Relaxed structures: LiAg2F4

In LiAg2F4, every Ag atom was replaced by Na, Cu or Au. Each began in the structure of LiAg2F4, and the atoms and the lattice relaxed within its symmetry.

LiAg2F4 (Fd-3m), unstable to distortion according to a learned potential, relaxed in r2SCAN (VASP):
{"group": "Fd-3m", "origin": 2, "cell": {"a": 9.129}, "sites": [["Ag", "16c", 0, 0, 0], ["F", "32e", 0.0049, 0.0049, 0.7451], ["Li", "8b", 0.125, 0.125, 0.625]]}

LiAg2F4 (Fd-3m), unstable to distortion according to a learned potential, relaxed in PBEsol (Quantum ESPRESSO):
{"group": "Fd-3m", "origin": 2, "cell": {"a": 9.14}, "sites": [["Ag", "16c", 0, 0, 0], ["F", "32e", 0.004, 0.004, 0.746], ["Li", "8b", 0.125, 0.125, 0.625]]}

LiAg2F4 (Fd-3m), unstable to distortion according to a learned potential, relaxed in LDA (SIESTA):
{"group": "Fd-3m", "origin": 2, "cell": {"a": 9.005}, "sites": [["Ag", "16c", 0, 0, 0], ["F", "32e", 0.0043, 0.0043, 0.7457], ["Li", "8b", 0.125, 0.125, 0.625]]}

LiNa2F4 (Fd-3m), relaxed in PBEsol (Quantum ESPRESSO):
{"group": "Fd-3m", "origin": 2, "cell": {"a": 9.008}, "sites": [["F", "32e", 0.0028, 0.0028, 0.7472], ["Li", "8b", 0.125, 0.125, 0.625], ["Na", "16c", 0, 0, 0]]}

LiCu2F4 (Fd-3m), spin-polarized, unstable to distortion according to a learned potential, relaxed in PBEsol (Quantum ESPRESSO):
{"group": "Fd-3m", "origin": 2, "cell": {"a": 8.567}, "sites": [["Cu", "16c", 0, 0, 0], ["F", "32e", 0.0037, 0.0037, 0.2463], ["Li", "8b", 0.125, 0.125, 0.625]]}

LiCu2F4 (Fd-3m), spin-polarized, unstable to distortion according to a learned potential, relaxed in LDA (SIESTA):
{"group": "Fd-3m", "origin": 2, "cell": {"a": 8.463}, "sites": [["Cu", "16c", 0, 0, 0], ["F", "32e", 0.0038, 0.0038, 0.2462], ["Li", "8b", 0.125, 0.125, 0.625]]}

LiAu2F4 (Fd-3m), unstable to distortion according to a learned potential, relaxed in PBEsol (Quantum ESPRESSO):
{"group": "Fd-3m", "origin": 2, "cell": {"a": 9.225}, "sites": [["Au", "16c", 0, 0, 0], ["F", "32e", 0.0079, 0.0079, 0.7421], ["Li", "8b", 0.125, 0.125, 0.625]]}

LiAu2F4 (Fd-3m), unstable to distortion according to a learned potential, relaxed in LDA (SIESTA):
{"group": "Fd-3m", "origin": 2, "cell": {"a": 9.101}, "sites": [["Au", "16c", 0, 0, 0], ["F", "32e", 0.0083, 0.0083, 0.7417], ["Li", "8b", 0.125, 0.125, 0.625]]}

LiCu2F4 (Fd-3m), held on the lattice of LiAg2F4, spin-polarized, relaxed in r2SCAN (VASP):
{"group": "Fd-3m", "origin": 2, "cell": {"a": 9.129}, "sites": [["Cu", "16c", 0, 0, 0], ["F", "32e", 0.0111, 0.0111, 0.2389], ["Li", "8b", 0.125, 0.125, 0.625]]}

LiCu2F4 (Fd-3m), held on the lattice of LiAg2F4, spin-polarized, relaxed in PBEsol (Quantum ESPRESSO):
{"group": "Fd-3m", "origin": 2, "cell": {"a": 9.14}, "sites": [["Cu", "16c", 0, 0, 0], ["F", "32e", 0.0123, 0.0123, 0.2377], ["Li", "8b", 0.125, 0.125, 0.625]]}

LiCu2F4 (Fd-3m), held on the lattice of LiAg2F4, spin-polarized, relaxed in LDA (SIESTA):
{"group": "Fd-3m", "origin": 2, "cell": {"a": 9.005}, "sites": [["Cu", "16c", 0, 0, 0], ["F", "32e", 0.0121, 0.0121, 0.2379], ["Li", "8b", 0.125, 0.125, 0.625]]}
